Relaxed structures from a DFT study of Er on Si's site in Si (Fd-3m)

They can include metastable forms and reference structures, such as a clean host or a free molecule. Learned potentials proposed many of the starting structures, and made any amorphous part.

A periodic cell (ErSi127, atomic moments summing to 0.5 μB), relaxed in r2SCAN:
128
Lattice="10.8887 -10.8887 0 10.8887 0 10.8887 0 -10.8887 10.8887" pbc="T T T"
Er 11.787 -10.458 1.466
Si 7.443 -6.083 2.048
Si 4.75 -3.392 2.025
Si 9.972 -8.605 2.113
Si 2.687 -1.324 2.59
Si 8.803 -10.173 3.401
Si 6.114 -7.483 3.409
Si 3.393 -4.761 3.402
Si 11.534 -12.999 3.45
Si 10.206 -11.528 4.743
Si 12.89 -8.843 4.743
Si 7.456 -8.844 4.792
Si 4.753 -6.121 4.766
Si 10.203 -6.095 4.791
Si 2.034 -3.445 4.815
Si 7.478 -3.391 4.765
Si 4.8 -0.671 4.81
Si 8.848 -12.924 6.097
Si 14.286 -12.925 6.135
Si 6.104 -10.206 6.14
Si 11.567 -10.205 6.132
Si 3.393 -7.483 6.133
Si 8.841 -7.481 6.128
Si 6.117 -4.758 6.125
Si 11.563 -15.691 6.172
Si 10.204 -14.279 7.474
Si 7.493 -11.564 7.469
Si 12.927 -11.565 7.492
Si 4.749 -8.845 7.49
Si 10.203 -8.842 7.485
Si 15.64 -8.843 7.473
Si 2.032 -6.159 7.529
Si 7.479 -6.12 7.486
Si 12.924 -6.132 7.468
Si 4.759 -3.399 7.492
Si 10.201 -3.392 7.485
Si 7.516 -0.672 7.526
Si 8.843 -15.637 8.834
Si 6.134 -12.931 8.829
Si 11.563 -12.928 8.849
Si 8.845 -10.207 8.845
Si 14.29 -10.203 8.849
Si 6.116 -7.482 8.847
Si 11.568 -7.484 8.845
Si 8.84 -4.758 8.846
Si 11.582 -18.419 8.902
Si 14.289 -15.655 8.854
Si 17.015 -12.929 8.854
Si 3.381 -10.175 8.858
Si 10.212 -16.993 10.186
Si 7.485 -14.285 10.203
Si 12.927 -14.289 10.207
Si 10.206 -11.564 10.205
Si 15.65 -11.566 10.207
Si 4.788 -11.533 10.16
Si 18.355 -8.85 10.186
Si 7.485 -8.841 10.2
Si 12.925 -8.845 10.205
Si 4.767 -6.118 10.215
Si 10.202 -6.124 10.2
Si 15.647 -6.124 10.203
Si 7.476 -3.409 10.215
Si 12.893 -3.428 10.158
Si 2 -8.922 10.281
Si 10.277 -0.651 10.265
Si 3.441 -12.971 11.436
Si 14.278 -18.379 11.525
Si 8.748 -18.275 11.503
Si 19.738 -12.92 11.524
Si 17.011 -15.653 11.57
Si 6.109 -15.639 11.56
Si 11.563 -15.646 11.57
Si 8.845 -12.926 11.569
Si 14.287 -12.927 11.569
Si 6.133 -10.208 11.567
Si 11.567 -10.206 11.572
Si 17.007 -10.201 11.57
Si 8.845 -7.485 11.568
Si 14.287 -7.485 11.568
Si 11.569 -4.773 11.567
Si 12.935 -17.014 12.91
Si 10.205 -14.284 12.93
Si 15.65 -14.288 12.925
Si 7.489 -11.566 12.931
Si 12.928 -11.566 12.93
Si 18.378 -11.572 12.909
Si 4.773 -8.823 12.897
Si 10.204 -8.845 12.929
Si 15.646 -8.843 12.93
Si 7.486 -6.125 12.928
Si 12.927 -6.13 12.93
Si 10.187 -3.41 12.897
Si 14.356 -21.057 14.333
Si 17.018 -18.378 14.298
Si 11.537 -18.328 14.291
Si 19.74 -15.656 14.297
Si 8.841 -15.64 14.296
Si 14.282 -15.648 14.284
Si 6.116 -12.92 14.289
Si 11.565 -12.925 14.294
Si 17.012 -12.92 14.284
Si 8.848 -10.207 14.297
Si 14.286 -10.204 14.295
Si 11.566 -7.488 14.297
Si 15.649 -17.008 15.637
Si 18.37 -14.288 15.637
Si 12.928 -14.286 15.65
Si 10.209 -11.564 15.658
Si 15.648 -11.566 15.65
Si 7.491 -8.848 15.662
Si 12.925 -8.847 15.657
Si 10.207 -6.131 15.662
Si 14.284 -18.376 16.986
Si 19.741 -18.382 17.029
Si 17.012 -15.652 17.007
Si 11.565 -15.633 17.026
Si 8.841 -12.92 17.018
Si 14.283 -12.921 17.016
Si 11.567 -10.206 17.027
Si 17.048 -21.092 17.058
Si 18.372 -17.01 18.369
Si 15.649 -14.288 18.362
Si 12.928 -11.566 18.388
Si 10.212 -8.851 18.399
Si 16.998 -18.371 19.722
Si 14.291 -15.664 19.717
Si 11.535 -12.915 19.738
Si 19.776 -21.111 19.787

A periodic cell (ErSi53, charge +1), relaxed in HSE06:
54
Lattice="8.1665 -8.1665 0 8.1665 0 8.1665 0 -8.1665 8.1665" pbc="T T T"
Er 8.852 -7.476 1.692
Si 4.775 -3.396 2.103
Si 7 -5.624 2.269
Si 2.538 -1.16 2.262
Si 8.87 -10.292 3.399
Si 6.036 -7.46 3.4
Si 3.384 -4.783 3.425
Si 7.535 -8.795 4.673
Si 10.173 -6.162 4.667
Si 4.715 -6.122 4.832
Si 2.046 -3.448 4.829
Si 7.498 -3.336 4.834
Si 4.832 -0.667 4.832
Si 6.147 -10.183 6.017
Si 11.591 -10.212 6.127
Si 8.855 -7.477 6.104
Si 6.119 -4.743 6.127
Si 8.872 -12.996 6.184
Si 3.333 -7.46 6.189
Si 7.532 -11.498 7.396
Si 4.83 -8.803 7.401
Si 12.882 -6.146 7.399
Si 10.186 -3.455 7.399
Si 10.22 -8.839 7.452
Si 7.493 -6.113 7.452
Si 4.772 -3.394 7.499
Si 1.917 -6.243 7.623
Si 7.624 -0.547 7.622
Si 6.028 -12.809 8.639
Si 3.523 -10.311 8.641
Si 11.543 -12.954 8.767
Si 8.853 -10.181 8.83
Si 14.331 -10.168 8.77
Si 6.152 -7.481 8.83
Si 11.56 -7.471 8.829
Si 8.86 -4.773 8.83
Si 10.236 -11.553 10.143
Si 12.933 -8.854 10.144
Si 4.778 -6.099 10.142
Si 7.477 -3.4 10.145
Si 7.508 -8.825 10.197
Si 10.205 -6.127 10.198
Si 14.317 -12.942 11.54
Si 11.559 -10.18 11.541
Si 11.674 -15.665 11.563
Si 8.838 -12.827 11.564
Si 6.163 -10.171 11.591
Si 8.856 -7.476 11.585
Si 12.939 -11.561 12.846
Si 10.218 -8.836 12.935
Si 7.495 -6.115 12.935
Si 11.56 -12.94 14.178
Si 14.377 -15.658 14.353
Si 8.844 -10.125 14.352

A periodic cell (ErSi53, net moment 1 μB), relaxed in HSE06:
54
Lattice="8.1665 -8.1665 0 8.1665 0 8.1665 0 -8.1665 8.1665" pbc="T T T"
Er 9.106 -7.754 1.575
Si 7.243 -5.873 2.035
Si 4.654 -3.292 2.032
Si 2.761 -1.39 2.606
Si 8.828 -10.303 3.446
Si 6.081 -7.438 3.359
Si 3.373 -4.753 3.39
Si 7.496 -8.791 4.686
Si 4.733 -6.111 4.745
Si 10.155 -6.13 4.686
Si 7.474 -3.367 4.741
Si 2.023 -3.477 4.842
Si 4.839 -0.655 4.841
Si 6.132 -10.188 6.038
Si 11.566 -10.201 6.12
Si 8.843 -7.479 6.102
Si 3.361 -7.432 6.11
Si 6.113 -4.748 6.09
Si 8.836 -12.997 6.205
Si 7.473 -11.529 7.437
Si 4.796 -8.785 7.381
Si 7.475 -6.11 7.442
Si 12.896 -6.109 7.437
Si 10.151 -3.434 7.377
Si 10.202 -8.837 7.465
Si 4.759 -3.398 7.467
Si 1.955 -6.247 7.567
Si 7.616 -0.604 7.56
Si 3.376 -10.181 8.629
Si 11.54 -12.95 8.76
Si 5.989 -12.793 8.756
Si 8.834 -10.196 8.826
Si 14.314 -10.18 8.758
Si 6.131 -7.481 8.82
Si 11.561 -7.471 8.826
Si 8.845 -4.766 8.819
Si 10.214 -11.571 10.149
Si 12.942 -8.846 10.147
Si 4.765 -6.1 10.145
Si 7.467 -3.399 10.146
Si 7.485 -8.832 10.187
Si 10.195 -6.122 10.185
Si 8.807 -12.882 11.525
Si 11.557 -10.188 11.517
Si 11.665 -15.629 11.611
Si 14.3 -12.935 11.553
Si 6.111 -10.174 11.557
Si 8.841 -7.478 11.564
Si 12.919 -11.554 12.861
Si 10.21 -8.841 12.907
Si 7.485 -6.122 12.931
Si 11.553 -12.936 14.202
Si 8.802 -10.168 14.27
Si 14.362 -15.641 14.375

A periodic cell (ErSi53, charge -1), relaxed in HSE06:
54
Lattice="8.1665 -8.1665 0 8.1665 0 8.1665 0 -8.1665 8.1665" pbc="T T T"
Er 9.284 -7.919 1.417
Si 7.404 -6.032 1.984
Si 4.718 -3.359 1.976
Si 2.853 -1.492 2.82
Si 8.778 -10.23 3.435
Si 6.078 -7.406 3.358
Si 3.382 -4.727 3.371
Si 7.442 -8.77 4.709
Si 4.715 -6.102 4.724
Si 10.135 -6.079 4.712
Si 7.462 -3.352 4.721
Si 2.023 -3.413 4.783
Si 4.787 -0.652 4.794
Si 6.109 -10.184 6.074
Si 11.554 -10.186 6.124
Si 8.825 -7.463 6.106
Si 3.367 -7.421 6.1
Si 6.097 -4.735 6.078
Si 8.851 -12.956 6.154
Si 7.469 -11.549 7.435
Si 4.753 -8.792 7.412
Si 7.454 -6.095 7.448
Si 12.917 -6.109 7.437
Si 10.156 -3.399 7.408
Si 10.19 -8.826 7.468
Si 1.957 -6.209 7.514
Si 4.747 -3.386 7.466
Si 7.586 -0.608 7.511
Si 3.371 -10.182 8.726
Si 6.077 -12.884 8.789
Si 11.525 -12.935 8.754
Si 8.821 -10.196 8.82
Si 14.299 -10.167 8.753
Si 6.108 -7.473 8.824
Si 11.558 -7.459 8.821
Si 8.834 -4.749 8.823
Si 4.734 -6.092 10.148
Si 7.453 -3.374 10.148
Si 10.195 -11.569 10.157
Si 7.468 -8.834 10.185
Si 12.939 -8.828 10.154
Si 10.194 -6.109 10.185
Si 8.775 -12.879 11.528
Si 14.28 -12.921 11.547
Si 6.08 -10.184 11.54
Si 11.548 -10.18 11.514
Si 11.595 -15.59 11.609
Si 8.831 -7.471 11.555
Si 12.907 -11.544 12.875
Si 10.2 -8.834 12.907
Si 7.474 -6.108 12.918
Si 11.55 -12.917 14.239
Si 14.332 -15.65 14.333
Si 8.793 -10.18 14.26

A periodic cell (ErSi53, charge +1), relaxed in DD-RSH-CAM:
54
Lattice="8.1665 -8.1665 0 8.1665 0 8.1665 0 -8.1665 8.1665" pbc="T T T"
Er 8.852 -7.476 1.713
Si 4.775 -3.396 2.1
Si 6.991 -5.614 2.275
Si 2.547 -1.169 2.268
Si 8.868 -10.293 3.4
Si 6.035 -7.461 3.401
Si 3.384 -4.782 3.424
Si 7.536 -8.795 4.673
Si 10.172 -6.162 4.667
Si 4.714 -6.121 4.833
Si 2.047 -3.449 4.83
Si 7.498 -3.334 4.835
Si 4.833 -0.668 4.833
Si 6.147 -10.183 6.017
Si 11.591 -10.212 6.128
Si 8.855 -7.477 6.105
Si 6.119 -4.742 6.128
Si 8.872 -12.997 6.183
Si 3.332 -7.46 6.189
Si 7.534 -11.497 7.395
Si 4.831 -8.802 7.399
Si 12.881 -6.148 7.398
Si 10.184 -3.456 7.397
Si 10.221 -8.84 7.451
Si 7.492 -6.112 7.452
Si 4.772 -3.394 7.501
Si 1.91 -6.251 7.622
Si 7.631 -0.539 7.621
Si 6.026 -12.807 8.634
Si 3.526 -10.313 8.637
Si 11.539 -12.959 8.762
Si 8.854 -10.181 8.83
Si 14.336 -10.164 8.765
Si 6.152 -7.48 8.83
Si 11.56 -7.472 8.83
Si 8.859 -4.773 8.831
Si 10.237 -11.555 10.141
Si 12.934 -8.855 10.142
Si 4.776 -6.098 10.14
Si 7.476 -3.399 10.143
Si 7.508 -8.825 10.197
Si 10.205 -6.127 10.198
Si 14.316 -12.941 11.539
Si 11.56 -10.181 11.54
Si 11.674 -15.664 11.564
Si 8.839 -12.826 11.566
Si 6.163 -10.171 11.59
Si 8.856 -7.476 11.585
Si 12.939 -11.561 12.846
Si 10.219 -8.836 12.933
Si 7.495 -6.114 12.933
Si 11.56 -12.941 14.177
Si 14.378 -15.658 14.353
Si 8.844 -10.123 14.351

A periodic cell (ErSi53, net moment 1 μB), relaxed in DD-RSH-CAM:
54
Lattice="8.1665 -8.1665 0 8.1665 0 8.1665 0 -8.1665 8.1665" pbc="T T T"
Er 9.104 -7.752 1.605
Si 7.228 -5.858 2.038
Si 4.653 -3.291 2.034
Si 2.77 -1.399 2.615
Si 8.829 -10.304 3.447
Si 6.081 -7.441 3.358
Si 3.374 -4.756 3.39
Si 7.498 -8.79 4.684
Si 4.735 -6.112 4.744
Si 10.154 -6.132 4.685
Si 7.475 -3.368 4.74
Si 2.026 -3.479 4.842
Si 4.841 -0.658 4.841
Si 6.132 -10.187 6.037
Si 11.567 -10.202 6.12
Si 8.843 -7.479 6.104
Si 3.36 -7.432 6.111
Si 6.113 -4.747 6.09
Si 8.837 -12.997 6.204
Si 7.476 -11.528 7.434
Si 4.796 -8.784 7.38
Si 7.475 -6.109 7.442
Si 12.895 -6.111 7.434
Si 10.15 -3.434 7.376
Si 10.203 -8.838 7.464
Si 4.759 -3.398 7.468
Si 1.947 -6.254 7.567
Si 7.623 -0.596 7.56
Si 3.374 -10.18 8.629
Si 5.981 -12.785 8.747
Si 11.536 -12.954 8.755
Si 8.835 -10.195 8.827
Si 14.318 -10.177 8.754
Si 6.131 -7.481 8.82
Si 11.561 -7.471 8.826
Si 8.845 -4.766 8.82
Si 10.216 -11.571 10.146
Si 12.943 -8.848 10.144
Si 4.764 -6.099 10.143
Si 7.466 -3.398 10.145
Si 7.485 -8.832 10.187
Si 10.196 -6.123 10.185
Si 8.81 -12.882 11.524
Si 11.557 -10.188 11.516
Si 11.666 -15.629 11.611
Si 14.299 -12.935 11.552
Si 6.113 -10.176 11.557
Si 8.841 -7.478 11.565
Si 12.919 -11.554 12.861
Si 10.21 -8.841 12.906
Si 7.485 -6.121 12.93
Si 11.551 -12.937 14.201
Si 8.803 -10.168 14.269
Si 14.363 -15.641 14.374

A periodic cell (ErSi53, charge -1), relaxed in DD-RSH-CAM:
54
Lattice="8.1665 -8.1665 0 8.1665 0 8.1665 0 -8.1665 8.1665" pbc="T T T"
Er 9.283 -7.918 1.439
Si 7.395 -6.023 1.978
Si 4.717 -3.357 1.977
Si 2.861 -1.5 2.829
Si 8.779 -10.232 3.437
Si 6.08 -7.406 3.355
Si 3.385 -4.729 3.372
Si 7.444 -8.769 4.707
Si 4.716 -6.106 4.724
Si 10.133 -6.081 4.71
Si 7.466 -3.353 4.72
Si 2.028 -3.414 4.784
Si 4.789 -0.656 4.794
Si 6.109 -10.182 6.073
Si 11.556 -10.188 6.128
Si 8.825 -7.463 6.108
Si 3.366 -7.42 6.102
Si 6.097 -4.734 6.077
Si 8.85 -12.955 6.152
Si 7.471 -11.546 7.432
Si 4.753 -8.791 7.412
Si 7.454 -6.094 7.447
Si 12.914 -6.11 7.435
Si 10.155 -3.4 7.407
Si 10.191 -8.826 7.469
Si 1.947 -6.214 7.513
Si 4.749 -3.388 7.469
Si 7.592 -0.598 7.511
Si 3.367 -10.178 8.728
Si 14.303 -10.162 8.748
Si 6.07 -12.877 8.782
Si 11.52 -12.94 8.75
Si 8.822 -10.195 8.822
Si 6.109 -7.473 8.825
Si 11.558 -7.46 8.822
Si 8.833 -4.75 8.824
Si 4.732 -6.092 10.146
Si 7.452 -3.372 10.146
Si 10.196 -11.57 10.155
Si 7.469 -8.834 10.186
Si 12.94 -8.829 10.152
Si 10.195 -6.109 10.185
Si 8.776 -12.881 11.525
Si 14.279 -12.921 11.546
Si 6.082 -10.187 11.541
Si 11.548 -10.18 11.514
Si 11.596 -15.592 11.61
Si 8.831 -7.471 11.556
Si 12.907 -11.544 12.875
Si 10.2 -8.834 12.908
Si 7.474 -6.108 12.916
Si 11.548 -12.918 14.237
Si 14.331 -15.649 14.331
Si 8.793 -10.179 14.262

A periodic cell (ErSi53, atomic moments summing to 0.5 μB), relaxed in r2SCAN:
54
Lattice="8.1665 -8.1665 0 8.1665 0 8.1665 0 -8.1665 8.1665" pbc="T T T"
Er 8.589 -7.236 1.567
Si 4.877 -3.524 2.035
Si 2.29 -0.925 2.045
Si 6.78 -5.422 2.584
Si 8.885 -10.252 3.358
Si 6.034 -7.504 3.436
Si 3.407 -4.797 3.392
Si 7.535 -8.838 4.685
Si 10.198 -6.182 4.685
Si 2.051 -3.434 4.744
Si 4.798 -0.695 4.741
Si 4.693 -6.146 4.836
Si 7.509 -3.336 4.84
Si 6.138 -10.199 6.038
Si 8.894 -12.971 6.107
Si 11.582 -10.222 6.09
Si 8.85 -7.494 6.101
Si 6.126 -4.768 6.124
Si 3.334 -7.494 6.203
Si 7.543 -11.535 7.377
Si 4.792 -8.864 7.441
Si 10.219 -8.861 7.443
Si 12.898 -6.185 7.378
Si 10.226 -3.441 7.439
Si 7.493 -6.135 7.465
Si 4.765 -3.407 7.473
Si 1.915 -6.205 7.564
Si 7.561 -0.557 7.564
Si 6.148 -12.956 8.621
Si 11.542 -12.958 8.764
Si 3.536 -10.347 8.767
Si 8.849 -10.206 8.819
Si 14.318 -10.189 8.767
Si 6.133 -7.503 8.825
Si 11.564 -7.49 8.817
Si 8.861 -4.776 8.823
Si 12.928 -8.866 10.149
Si 4.758 -6.123 10.147
Si 10.226 -11.569 10.151
Si 7.496 -8.853 10.187
Si 10.207 -6.141 10.186
Si 7.484 -3.401 10.151
Si 11.614 -15.693 11.526
Si 14.305 -12.949 11.518
Si 8.865 -12.849 11.604
Si 6.155 -10.226 11.558
Si 11.562 -10.202 11.555
Si 8.853 -7.497 11.563
Si 12.942 -11.584 12.864
Si 10.208 -8.85 12.935
Si 7.489 -6.129 12.906
Si 11.56 -12.953 14.201
Si 14.328 -15.7 14.27
Si 8.856 -10.145 14.375
